Relaxed structures: In2AlPSb2

Hydrostatic pressure was applied to In2AlPSb2. The atoms and the lattice relaxed at each pressure.

In2AlPSb2 (Cm), relaxed in HSE06 (our DFT code):
{"group": "Cm", "cell": {"a": 14.441, "b": 4.387, "c": 6.192, "beta": 114.95}, "sites": [["Al", "2a", 0.1534, 0.5, 0.6694], ["In", "2a", 0.0033, 0, 0.9735], ["In", "2a", 0.3441, 0, 0.3582], ["P", "2a", 0.0069, 0.5, 0.7487], ["Sb", "2a", 0.1644, 0, 0.4352], ["Sb", "2a", 0.3279, 0.5, 0.0651]]}

In2AlPSb2 (Cm), relaxed in r2SCAN (our DFT code):
{"group": "Cm", "cell": {"a": 14.46, "b": 4.394, "c": 6.198, "beta": 114.94}, "sites": [["Al", "2a", 0.1532, 0.5, 0.6693], ["In", "2a", 0.0033, 0, 0.9734], ["In", "2a", 0.3442, 0, 0.3583], ["P", "2a", 0.0071, 0.5, 0.7487], ["Sb", "2a", 0.1644, 0, 0.4354], ["Sb", "2a", 0.3278, 0.5, 0.0649]]}

In2AlPSb2 (Cm), relaxed in LDA (VASP):
{"group": "Cm", "cell": {"a": 14.287, "b": 4.344, "c": 6.119, "beta": 114.93}, "sites": [["Al", "2a", 0.1531, 0.5, 0.6689], ["In", "2a", 0.0031, 0, 0.9731], ["In", "2a", 0.3445, 0, 0.3587], ["P", "2a", 0.0064, 0.5, 0.7497], ["Sb", "2a", 0.1646, 0, 0.4336], ["Sb", "2a", 0.3283, 0.5, 0.0661]]}

In2AlPSb2 (Cm), at 1 GPa, relaxed in HSE06 (our DFT code):
{"group": "Cm", "cell": {"a": 14.358, "b": 4.362, "c": 6.156, "beta": 114.94}, "sites": [["Al", "2a", 0.1533, 0.5, 0.6692], ["In", "2a", 0.0033, 0, 0.9734], ["In", "2a", 0.3442, 0, 0.3584], ["P", "2a", 0.0069, 0.5, 0.7491], ["Sb", "2a", 0.1644, 0, 0.4351], ["Sb", "2a", 0.3278, 0.5, 0.0648]]}

In2AlPSb2 (Cm), at 1 GPa, relaxed in PBEsol (our DFT code):
{"group": "Cm", "cell": {"a": 14.305, "b": 4.349, "c": 6.128, "beta": 114.92}, "sites": [["Al", "2a", 0.153, 0.5, 0.6686], ["In", "2a", 0.0033, 0, 0.9732], ["In", "2a", 0.3446, 0, 0.3588], ["P", "2a", 0.0067, 0.5, 0.75], ["Sb", "2a", 0.1646, 0, 0.4348], ["Sb", "2a", 0.3278, 0.5, 0.0647]]}

In2AlPSb2 (Cm), at 1 GPa, relaxed in r2SCAN (our DFT code):
{"group": "Cm", "cell": {"a": 14.376, "b": 4.368, "c": 6.162, "beta": 114.94}, "sites": [["Al", "2a", 0.1532, 0.5, 0.6691], ["In", "2a", 0.0033, 0, 0.9733], ["In", "2a", 0.3442, 0, 0.3586], ["P", "2a", 0.0071, 0.5, 0.7491], ["Sb", "2a", 0.1644, 0, 0.4353], ["Sb", "2a", 0.3277, 0.5, 0.0646]]}

In2AlPSb2 (Cm), at 1 GPa, relaxed in LDA (VASP):
{"group": "Cm", "cell": {"a": 14.207, "b": 4.319, "c": 6.084, "beta": 114.92}, "sites": [["Al", "2a", 0.153, 0.5, 0.6687], ["In", "2a", 0.0031, 0, 0.973], ["In", "2a", 0.3446, 0, 0.3589], ["P", "2a", 0.0064, 0.5, 0.7501], ["Sb", "2a", 0.1646, 0, 0.4335], ["Sb", "2a", 0.3282, 0.5, 0.0657]]}

In2AlPSb2 (Cm), at 2 GPa, relaxed in HSE06 (our DFT code):
{"group": "Cm", "cell": {"a": 14.28, "b": 4.338, "c": 6.123, "beta": 114.93}, "sites": [["Al", "2a", 0.1533, 0.5, 0.669], ["In", "2a", 0.0034, 0, 0.9733], ["In", "2a", 0.3442, 0, 0.3587], ["P", "2a", 0.0069, 0.5, 0.7495], ["Sb", "2a", 0.1644, 0, 0.435], ["Sb", "2a", 0.3278, 0.5, 0.0645]]}

In2AlPSb2 (Cm), at 2 GPa, relaxed in PBEsol (our DFT code):
{"group": "Cm", "cell": {"a": 14.225, "b": 4.325, "c": 6.094, "beta": 114.91}, "sites": [["Al", "2a", 0.1529, 0.5, 0.6684], ["In", "2a", 0.0034, 0, 0.9732], ["In", "2a", 0.3447, 0, 0.359], ["P", "2a", 0.0067, 0.5, 0.7504], ["Sb", "2a", 0.1646, 0, 0.4347], ["Sb", "2a", 0.3277, 0.5, 0.0643]]}

In2AlPSb2 (Cm), at 2 GPa, relaxed in r2SCAN (our DFT code):
{"group": "Cm", "cell": {"a": 14.298, "b": 4.344, "c": 6.128, "beta": 114.93}, "sites": [["Al", "2a", 0.1532, 0.5, 0.6689], ["In", "2a", 0.0033, 0, 0.9732], ["In", "2a", 0.3443, 0, 0.3588], ["P", "2a", 0.0071, 0.5, 0.7495], ["Sb", "2a", 0.1644, 0, 0.4352], ["Sb", "2a", 0.3277, 0.5, 0.0643]]}

In2AlPSb2 (Cm), at 2 GPa, relaxed in LDA (VASP):
{"group": "Cm", "cell": {"a": 14.132, "b": 4.297, "c": 6.052, "beta": 114.91}, "sites": [["Al", "2a", 0.153, 0.5, 0.6685], ["In", "2a", 0.0032, 0, 0.973], ["In", "2a", 0.3447, 0, 0.3591], ["P", "2a", 0.0064, 0.5, 0.7506], ["Sb", "2a", 0.1646, 0, 0.4335], ["Sb", "2a", 0.3281, 0.5, 0.0654]]}

In2AlPSb2 (Cm), at 4 GPa, relaxed in HSE06 (our DFT code):
{"group": "Cm", "cell": {"a": 14.14, "b": 4.296, "c": 6.063, "beta": 114.91}, "sites": [["Al", "2a", 0.1533, 0.5, 0.6686], ["In", "2a", 0.0034, 0, 0.9732], ["In", "2a", 0.3444, 0, 0.3591], ["P", "2a", 0.0069, 0.5, 0.7502], ["Sb", "2a", 0.1644, 0, 0.4349], ["Sb", "2a", 0.3276, 0.5, 0.064]]}

In2AlPSb2 (Cm), at 4 GPa, relaxed in PBEsol (our DFT code):
{"group": "Cm", "cell": {"a": 14.081, "b": 4.283, "c": 6.032, "beta": 114.88}, "sites": [["Al", "2a", 0.1528, 0.5, 0.6679], ["In", "2a", 0.0034, 0, 0.9732], ["In", "2a", 0.3449, 0, 0.3594], ["P", "2a", 0.0067, 0.5, 0.7512], ["Sb", "2a", 0.1647, 0, 0.4347], ["Sb", "2a", 0.3275, 0.5, 0.0637]]}

In2AlPSb2 (Cm), at 4 GPa, relaxed in r2SCAN (our DFT code):
{"group": "Cm", "cell": {"a": 14.157, "b": 4.302, "c": 6.068, "beta": 114.9}, "sites": [["Al", "2a", 0.1532, 0.5, 0.6685], ["In", "2a", 0.0034, 0, 0.9732], ["In", "2a", 0.3445, 0, 0.3593], ["P", "2a", 0.0071, 0.5, 0.7502], ["Sb", "2a", 0.1644, 0, 0.4351], ["Sb", "2a", 0.3275, 0.5, 0.0638]]}

In2AlPSb2 (Cm), at 4 GPa, relaxed in LDA (VASP):
{"group": "Cm", "cell": {"a": 13.996, "b": 4.257, "c": 5.994, "beta": 114.88}, "sites": [["Al", "2a", 0.1529, 0.5, 0.668], ["In", "2a", 0.0032, 0, 0.973], ["In", "2a", 0.3449, 0, 0.3595], ["P", "2a", 0.0065, 0.5, 0.7513], ["Sb", "2a", 0.1647, 0, 0.4335], ["Sb", "2a", 0.3279, 0.5, 0.0647]]}
